Relaxed structures: ZrHfSnSe6

In ZrHfSnSe6, every Se atom was replaced by S or Te. Each began in the structure of ZrHfSnSe6, and the atoms and the lattice relaxed within its symmetry.

ZrHfSnSe6 (P3m1), relaxed in r2SCAN+rVV10 (VASP):
{"group": "P3m1", "cell": {"a": 3.791, "c": 18.664}, "sites": [["Hf", "1a", 0, 0, 0.6677], ["Se", "1b", "1/3", "2/3", 0.0832], ["Se", "1b", "1/3", "2/3", 0.4184], ["Se", "1b", "1/3", "2/3", 0.75], ["Se", "1c", "2/3", "1/3", 0.2481], ["Se", "1c", "2/3", "1/3", 0.5853], ["Se", "1c", "2/3", "1/3", 0.915], ["Sn", "1a", 0, 0, 0.3332], ["Zr", "1a", 0, 0, 0.9991]]}

ZrHfSnSe6 (P3m1), relaxed in LDA (GPAW):
{"group": "P3m1", "cell": {"a": 3.719, "c": 17.916}, "sites": [["Hf", "1a", 0, 0, 0.6679], ["Se", "1b", "1/3", "2/3", 0.087], ["Se", "1b", "1/3", "2/3", 0.422], ["Se", "1b", "1/3", "2/3", 0.7541], ["Se", "1c", "2/3", "1/3", 0.2436], ["Se", "1c", "2/3", "1/3", 0.5815], ["Se", "1c", "2/3", "1/3", 0.9119], ["Sn", "1a", 0, 0, 0.3327], ["Zr", "1a", 0, 0, 0.9993]]}

ZrHfSnSe6 (P3m1), relaxed in BEEF-vdW (VASP):
{"group": "P3m1", "cell": {"a": 3.833, "c": 20.123}, "sites": [["Hf", "1a", 0, 0, 0.6684], ["Se", "1b", "1/3", "2/3", 0.0771], ["Se", "1b", "1/3", "2/3", 0.4135], ["Se", "1b", "1/3", "2/3", 0.7455], ["Se", "1c", "2/3", "1/3", 0.2524], ["Se", "1c", "2/3", "1/3", 0.5912], ["Se", "1c", "2/3", "1/3", 0.9203], ["Sn", "1a", 0, 0, 0.3329], ["Zr", "1a", 0, 0, 0.9987]]}

ZrHfSnS6 (P3m1), relaxed in r2SCAN+rVV10 (VASP):
{"group": "P3m1", "cell": {"a": 3.654, "c": 17.673}, "sites": [["Hf", "1a", 0, 0, 0.6675], ["S", "1b", "1/3", "2/3", 0.0814], ["S", "1b", "1/3", "2/3", 0.4164], ["S", "1b", "1/3", "2/3", 0.748], ["S", "1c", "2/3", "1/3", 0.2503], ["S", "1c", "2/3", "1/3", 0.5871], ["S", "1c", "2/3", "1/3", 0.9169], ["Sn", "1a", 0, 0, 0.3333], ["Zr", "1a", 0, 0, 0.9991]]}

ZrHfSnS6 (P3m1), relaxed in rev-vdW-DF2 (VASP):
{"group": "P3m1", "cell": {"a": 3.651, "c": 17.521}, "sites": [["Hf", "1a", 0, 0, 0.6677], ["S", "1b", "1/3", "2/3", 0.0826], ["S", "1b", "1/3", "2/3", 0.4185], ["S", "1b", "1/3", "2/3", 0.7497], ["S", "1c", "2/3", "1/3", 0.2479], ["S", "1c", "2/3", "1/3", 0.5857], ["S", "1c", "2/3", "1/3", 0.9157], ["Sn", "1a", 0, 0, 0.3332], ["Zr", "1a", 0, 0, 0.9991]]}

ZrHfSnS6 (P3m1), relaxed in LDA (GPAW):
{"group": "P3m1", "cell": {"a": 3.592, "c": 17.026}, "sites": [["Hf", "1a", 0, 0, 0.6677], ["S", "1b", "1/3", "2/3", 0.0845], ["S", "1b", "1/3", "2/3", 0.4197], ["S", "1b", "1/3", "2/3", 0.7516], ["S", "1c", "2/3", "1/3", 0.2462], ["S", "1c", "2/3", "1/3", 0.5837], ["S", "1c", "2/3", "1/3", 0.9144], ["Sn", "1a", 0, 0, 0.3329], ["Zr", "1a", 0, 0, 0.9994]]}

ZrHfSnS6 (P3m1), relaxed in BEEF-vdW (VASP):
{"group": "P3m1", "cell": {"a": 3.688, "c": 18.941}, "sites": [["Hf", "1a", 0, 0, 0.668], ["S", "1b", "1/3", "2/3", 0.0751], ["S", "1b", "1/3", "2/3", 0.412], ["S", "1b", "1/3", "2/3", 0.7433], ["S", "1c", "2/3", "1/3", 0.255], ["S", "1c", "2/3", "1/3", 0.5927], ["S", "1c", "2/3", "1/3", 0.9219], ["Sn", "1a", 0, 0, 0.3335], ["Zr", "1a", 0, 0, 0.9985]]}

ZrHfSnTe6 (P3m1), relaxed in r2SCAN+rVV10 (VASP):
{"group": "P3m1", "cell": {"a": 4.027, "c": 20.359}, "sites": [["Hf", "1a", 0, 0, 0.6681], ["Sn", "1a", 0, 0, 0.3329], ["Te", "1b", "1/3", "2/3", 0.0854], ["Te", "1b", "1/3", "2/3", 0.4205], ["Te", "1b", "1/3", "2/3", 0.7527], ["Te", "1c", "2/3", "1/3", 0.2454], ["Te", "1c", "2/3", "1/3", 0.5835], ["Te", "1c", "2/3", "1/3", 0.9125], ["Zr", "1a", 0, 0, 0.999]]}

ZrHfSnTe6 (P3m1), relaxed in rev-vdW-DF2 (VASP):
{"group": "P3m1", "cell": {"a": 3.993, "c": 20.17}, "sites": [["Hf", "1a", 0, 0, 0.6688], ["Sn", "1a", 0, 0, 0.3327], ["Te", "1b", "1/3", "2/3", 0.0869], ["Te", "1b", "1/3", "2/3", 0.4238], ["Te", "1b", "1/3", "2/3", 0.7556], ["Te", "1c", "2/3", "1/3", 0.2416], ["Te", "1c", "2/3", "1/3", 0.5819], ["Te", "1c", "2/3", "1/3", 0.9101], ["Zr", "1a", 0, 0, 0.9985]]}

ZrHfSnTe6 (P3m1), relaxed in LDA (GPAW):
{"group": "P3m1", "cell": {"a": 3.909, "c": 19.378}, "sites": [["Hf", "1a", 0, 0, 0.6684], ["Sn", "1a", 0, 0, 0.3327], ["Te", "1b", "1/3", "2/3", 0.0899], ["Te", "1b", "1/3", "2/3", 0.426], ["Te", "1b", "1/3", "2/3", 0.758], ["Te", "1c", "2/3", "1/3", 0.2394], ["Te", "1c", "2/3", "1/3", 0.5789], ["Te", "1c", "2/3", "1/3", 0.9078], ["Zr", "1a", 0, 0, 0.9989]]}

ZrHfSnTe6 (P3m1), relaxed in BEEF-vdW (VASP):
{"group": "P3m1", "cell": {"a": 4.052, "c": 21.164}, "sites": [["Hf", "1a", 0, 0, 0.6688], ["Sn", "1a", 0, 0, 0.3326], ["Te", "1b", "1/3", "2/3", 0.0825], ["Te", "1b", "1/3", "2/3", 0.4195], ["Te", "1b", "1/3", "2/3", 0.7513], ["Te", "1c", "2/3", "1/3", 0.2457], ["Te", "1c", "2/3", "1/3", 0.5863], ["Te", "1c", "2/3", "1/3", 0.9146], ["Zr", "1a", 0, 0, 0.9987]]}

ZrHfSnS6 (P3m1), held on the lattice of ZrHfSnSe6, relaxed in r2SCAN+rVV10 (VASP):
{"group": "P3m1", "cell": {"a": 3.791, "c": 18.671}, "sites": [["Hf", "1a", 0, 0, 0.6688], ["S", "1b", "1/3", "2/3", 0.0734], ["S", "1b", "1/3", "2/3", 0.409], ["S", "1b", "1/3", "2/3", 0.7418], ["S", "1c", "2/3", "1/3", 0.2562], ["S", "1c", "2/3", "1/3", 0.5957], ["S", "1c", "2/3", "1/3", 0.9239], ["Sn", "1a", 0, 0, 0.3326], ["Zr", "1a", 0, 0, 0.9986]]}

ZrHfSnS6 (P3m1), held on the lattice of ZrHfSnSe6, relaxed in rev-vdW-DF2 (VASP):
{"group": "P3m1", "cell": {"a": 3.788, "c": 18.497}, "sites": [["Hf", "1a", 0, 0, 0.668], ["S", "1b", "1/3", "2/3", 0.0752], ["S", "1b", "1/3", "2/3", 0.4114], ["S", "1b", "1/3", "2/3", 0.7425], ["S", "1c", "2/3", "1/3", 0.2539], ["S", "1c", "2/3", "1/3", 0.5935], ["S", "1c", "2/3", "1/3", 0.9235], ["Sn", "1a", 0, 0, 0.3327], ["Zr", "1a", 0, 0, 0.9993]]}

ZrHfSnS6 (P3m1), held on the lattice of ZrHfSnSe6, relaxed in LDA (GPAW):
{"group": "P3m1", "cell": {"a": 3.719, "c": 17.917}, "sites": [["Hf", "1a", 0, 0, 0.6682], ["S", "1b", "1/3", "2/3", 0.0776], ["S", "1b", "1/3", "2/3", 0.412], ["S", "1b", "1/3", "2/3", 0.7447], ["S", "1c", "2/3", "1/3", 0.2517], ["S", "1c", "2/3", "1/3", 0.5916], ["S", "1c", "2/3", "1/3", 0.9224], ["Sn", "1a", 0, 0, 0.3319], ["Zr", "1a", 0, 0, 0]]}

ZrHfSnS6 (P3m1), held on the lattice of ZrHfSnSe6, relaxed in BEEF-vdW (VASP):
{"group": "P3m1", "cell": {"a": 3.833, "c": 20.128}, "sites": [["Hf", "1a", 0, 0, 0.6699], ["S", "1b", "1/3", "2/3", 0.0659], ["S", "1b", "1/3", "2/3", 0.405], ["S", "1b", "1/3", "2/3", 0.7377], ["S", "1c", "2/3", "1/3", 0.2613], ["S", "1c", "2/3", "1/3", 0.6021], ["S", "1c", "2/3", "1/3", 0.9279], ["Sn", "1a", 0, 0, 0.3331], ["Zr", "1a", 0, 0, 0.9969]]}
